Computed properties of MgZr4InC2 (P-6m2)

The starting structure is a calculated one from the Open Quantum Materials Database.

Our DFT code relaxed the cell in r2SCAN, with our DFT code's soft PAW datasets, plane waves to 500 eV, Gaussian smearing of 0.1 eV. A copy was also relaxed with the hybrid HSE06 (our DFT code), PBEsol (our DFT code) and the machine-learned potential PET-MAD-S 1.6.

Computing times, on virtual CPUs of a shared AMD EPYC server
Method | k-points | One run
r2SCAN (our DFT code) | 13×13×3 | 71 s on 1 CPU
PBEsol (our DFT code) | 13×13×3 | 26 s on 1 CPU
r2SCAN+rVV10 (VASP) | 13×13×3 | not given
OFR2 (VASP) | 13×13×3 | not given
HSEsol (our DFT code) | 11×11×3 | 50 s on 6 CPUs
HSE06 (our DFT code) | 11×11×3 | 51 s on 6 CPUs
PET-MAD-S 1.6 | n/a | under 1 s on 1 CPU
One run is the wall time to compute the 8-atom cell from scratch, at fixed geometry with those k-points, plus any analysis of its bands, orbitals and charges, which differs between methods.

The formation energy's elemental references include diamond-cubic C. HSE06 tends to make a metal's bands too wide and its moments too large, so a GGA is often nearer to measurement. The density of states is a broadened average over interpolated bands, and can be 20% or more from the value at the Fermi level itself.

Property | Method and value
Formation energy (eV/atom) | r2SCAN gives −0.713, HSE06 gives −0.713, PBEsol gives −0.645, PET-MAD-S 1.6 gives −0.709
Volume per atom (Å³) | r2SCAN gives 18.79, HSE06 gives 18.63, PBEsol gives 18.28, PET-MAD-S 1.6 gives 18.81
Density of states at E_F (states/eV per atom) | r2SCAN gives 0.54, HSE06 gives 0.42, PBEsol gives 0.61
Highest phonon at Γ (cm⁻¹) | HSE06 gives 580, PBEsol gives 581, PET-MAD-S 1.6 gives 536

It has no band gap in r2SCAN, and the states at the Fermi level are mainly Zr d. It has none in HSEsol or HSE06 either.

At 0 K, PBEsol finds it unstable against strain, though HSE06 finds no imaginary vibration at the zone centre.

The crystal is hexagonal (P-6m2). Its primitive cell in extended XYZ format, in Å:
8
Lattice="3.3454 0 0 -1.6727 2.8972 0 0 0 15.5056" pbc="T T T"
C 1.673 0.966 3.98
C 1.673 0.966 11.525
Mg 0 0 0
Zr 0 0 5.217
Zr 0 0 10.289
Zr 0 1.931 2.731
Zr 0 1.931 12.775
In 0 1.931 7.753